Relaxed structures: SrCuOS

In SrCuOS, every S atom was replaced by Se or Te. Each began in the structure of SrCuOS, and the atoms and the lattice relaxed within its symmetry.

SrCuOSe (Cmcm), held on the lattice of SrCuOS, relaxed in PBEsol:
{"group": "Cmcm", "cell": {"a": 4.017, "b": 17.601, "c": 4.158}, "sites": [["Cu", "4c", 0, 0.0548, 0.25], ["O", "4c", 0, 0.0509, 0.75], ["Se", "4c", 0, 0.1841, 0.25], ["Sr", "4c", 0, 0.3605, 0.25]]}
